Relaxed structures: Ba3Sn2O7

Biaxial strain was applied to Ba3Sn2O7 in the (001) plane. Positive strain is tensile. Indices refer to the conventional cell of the ordered crystal (Cmmm). The atoms and the rest of the lattice relaxed, so that the only stress is the imposed one.

Ba3Sn2O7 (Cmmm), -1% biaxial strain in the (001) plane, relaxed in r2SCAN (doubtful: two programs disagree under PBEsol):
{"group": "Cmmm", "cell": {"a": 4.123, "b": 22.009, "c": 4.083}, "sites": [["Ba", "2a", 0, 0, 0], ["Ba", "4i", 0, 0.1815, 0], ["O", "2c", 0, 0.5, 0.5], ["O", "4i", 0, 0.4061, 0], ["O", "4j", 0, 0.0932, 0.5], ["O", "4j", 0, 0.3125, 0.5], ["Sn", "4j", 0, 0.4053, 0.5]]}

Ba3Sn2O7 (Cmmm), -1% biaxial strain in the (001) plane, relaxed in PBEsol (doubtful: two programs disagree under PBEsol):
{"group": "Cmmm", "cell": {"a": 4.11, "b": 21.896, "c": 4.074}, "sites": [["Ba", "2a", 0, 0, 0], ["Ba", "4i", 0, 0.1812, 0], ["O", "2c", 0, 0.5, 0.5], ["O", "4i", 0, 0.4057, 0], ["O", "4j", 0, 0.0933, 0.5], ["O", "4j", 0, 0.3115, 0.5], ["Sn", "4j", 0, 0.4048, 0.5]]}

Ba3Sn2O7 (Cmmm), +1% biaxial strain in the (001) plane, relaxed in r2SCAN (doubtful: two programs disagree under PBEsol):
{"group": "Cmmm", "cell": {"a": 4.206, "b": 22.453, "c": 4.063}, "sites": [["Ba", "2a", 0, 0, 0], ["Ba", "4i", 0, 0.1785, 0], ["O", "2c", 0, 0.5, 0.5], ["O", "4i", 0, 0.4079, 0], ["O", "4j", 0, 0.092, 0.5], ["O", "4j", 0, 0.3159, 0.5], ["Sn", "4j", 0, 0.407, 0.5]]}

Ba3Sn2O7 (Cmmm), +1% biaxial strain in the (001) plane, relaxed in PBEsol (doubtful: two programs disagree under PBEsol):
{"group": "Cmmm", "cell": {"a": 4.194, "b": 22.338, "c": 4.058}, "sites": [["Ba", "2a", 0, 0, 0], ["Ba", "4i", 0, 0.1778, 0], ["O", "2c", 0, 0.5, 0.5], ["O", "4i", 0, 0.4078, 0], ["O", "4j", 0, 0.0921, 0.5], ["O", "4j", 0, 0.3151, 0.5], ["Sn", "4j", 0, 0.4066, 0.5]]}

Ba3Sn2O7 (Cmmm), +2% biaxial strain in the (001) plane, relaxed in r2SCAN (doubtful: two programs disagree under PBEsol):
{"group": "Cmmm", "cell": {"a": 4.248, "b": 22.676, "c": 4.057}, "sites": [["Ba", "2a", 0, 0, 0], ["Ba", "4i", 0, 0.1766, 0], ["O", "2c", 0, 0.5, 0.5], ["O", "4i", 0, 0.409, 0], ["O", "4j", 0, 0.0913, 0.5], ["O", "4j", 0, 0.3178, 0.5], ["Sn", "4j", 0, 0.4079, 0.5]]}

Ba3Sn2O7 (Cmmm), +2% biaxial strain in the (001) plane, relaxed in PBEsol (doubtful: two programs disagree under PBEsol):
{"group": "Cmmm", "cell": {"a": 4.235, "b": 22.559, "c": 4.053}, "sites": [["Ba", "2a", 0, 0, 0], ["Ba", "4i", 0, 0.1758, 0], ["O", "2c", 0, 0.5, 0.5], ["O", "4i", 0, 0.4089, 0], ["O", "4j", 0, 0.0913, 0.5], ["O", "4j", 0, 0.317, 0.5], ["Sn", "4j", 0, 0.4076, 0.5]]}

Ba3Sn2O7 (Cmmm), +2% biaxial strain in the (001) plane, other dimensions held, relaxed in r2SCAN (doubtful: two programs disagree under PBEsol):
{"group": "Cmmm", "cell": {"a": 4.248, "b": 22.676, "c": 4.071}, "sites": [["Ba", "2a", 0, 0, 0], ["Ba", "4i", 0, 0.1763, 0], ["O", "2c", 0, 0.5, 0.5], ["O", "4i", 0, 0.4091, 0], ["O", "4j", 0, 0.0911, 0.5], ["O", "4j", 0, 0.318, 0.5], ["Sn", "4j", 0, 0.408, 0.5]]}

Ba3Sn2O7 (Cmmm), +2% biaxial strain in the (001) plane, other dimensions held, relaxed in PBEsol (doubtful: two programs disagree under PBEsol):
{"group": "Cmmm", "cell": {"a": 4.235, "b": 22.559, "c": 4.065}, "sites": [["Ba", "2a", 0, 0, 0], ["Ba", "4i", 0, 0.1755, 0], ["O", "2c", 0, 0.5, 0.5], ["O", "4i", 0, 0.409, 0], ["O", "4j", 0, 0.0912, 0.5], ["O", "4j", 0, 0.3172, 0.5], ["Sn", "4j", 0, 0.4077, 0.5]]}
